Fe4Pt2NiPdB4 (Amm2)

Fe4Pt2NiPdB4 was built from Fe2CoNiB2 (Fmm2; itself made from FeNiB by substitution) by replacing Co by Pt, then replacing 50% of the Ni by Pd in an ordered pattern.

PBE: plane-wave DFT (VASP), gave the structure
PET-OMat-S: machine-learned potential, relaxed for itself

Computing times, on virtual CPUs of a shared server
Method | k-points | One run
PBE (VASP) | 7×6×6 | 2.3 min on 8 CPUs
PET-OMat-S | n/a | under 1 s on 1 CPU
One run is the wall time to compute the 12-atom cell from scratch, at fixed geometry with those k-points, plus any analysis of its bands, orbitals and charges, which differs between methods.

The density of states is a broadened average over interpolated bands, and can be 20% or more from the value at the Fermi level itself. The spins were started parallel, and another order may lie lower.

The crystal is orthorhombic (Amm2). Its primitive cell in fractional coordinates:
a, b, c = 4.531, 5.256, 5.256 Å; α, β, γ = 91.88°, 90°, 90°
B 0.2139 0.4902 0.9948
B 0.7861 0.0052 0.5098
B 0.7861 0.4902 0.9948
B 0.2139 0.0052 0.5098
Fe 0.5 0.1725 0.1753
Fe 0 0.6737 0.6666
Fe 0.5 0.8247 0.8275
Fe 0 0.3334 0.3263
Pt 0.5 0.3165 0.6835
Pt 0 0.846 0.154
Pd 0.5 0.6673 0.3327
Ni 0 0.1752 0.8248

Formation energy (eV/atom): PBE gives −0.127, PET-OMat-S gives −0.123
Spin moment per atom (μB): PBE gives 0.73
Volume per atom (Å³): PBE gives 10.43, PET-OMat-S gives 10.37
Bulk modulus (GPa): PET-OMat-S gives 199
Density of states within 0.4 eV of E_F (states/eV per atom): PBE gives 0.69

It has no band gap in PBE.

At 0 K, PET-OMat-S finds no imaginary vibration at the zone centre. Its PBE energy of mixing from Fe2PtNiB2 and Fe2PtPdB2 in the Fmm2 structure is −15 meV/atom.